Relaxed structures: BaO

In BaO, a fraction x of the Ba atoms was replaced by Ca. Every composition used one cell of 16 atoms with 8 of these sites, and the atoms and the lattice relaxed.

Ba7CaO8 (P-6m2), unstable to distortion according to a learned potential, relaxed in PBEsol (VASP):
{"group": "P-6m2", "cell": {"a": 7.4, "c": 6.447}, "sites": [["Ba", "1d", "1/3", "2/3", 0.5], ["Ba", "3j", 0.5017, 0.0034, 0], ["Ba", "3k", 0.3289, 0.1644, 0.5], ["Ca", "1a", 0, 0, 0], ["O", "2i", "2/3", "1/3", 0.2502], ["O", "6n", 0.16, 0.3201, 0.2427]]}

BaCaO2 (Pmma), relaxed in r2SCAN (VASP):
{"group": "Pmma", "cell": {"a": 6.29, "b": 3.594, "c": 6.227}, "sites": [["Ba", "2e", 0.25, 0, 0.6669], ["Ca", "2f", 0.25, 0.5, 0.1651], ["O", "2a", 0, 0, 0], ["O", "2d", 0, 0.5, 0.5]]}

BaCaO2 (Pmma), relaxed in PBEsol (VASP):
{"group": "Pmma", "cell": {"a": 6.23, "b": 3.56, "c": 6.179}, "sites": [["Ba", "2e", 0.25, 0, 0.6669], ["Ca", "2f", 0.25, 0.5, 0.1647], ["O", "2a", 0, 0, 0], ["O", "2d", 0, 0.5, 0.5]]}

BaCa3O4 (P63/mmc), unstable to distortion according to a learned potential, relaxed in PBEsol (VASP):
{"group": "P6_3/mmc", "cell": {"a": 6.886, "c": 6.03}, "sites": [["Ba", "2d", "1/3", "2/3", 0.75], ["Ca", "6h", 0.166, 0.3321, 0.25], ["O", "2a", 0, 0, 0], ["O", "6g", 0, 0.5, 0]]}
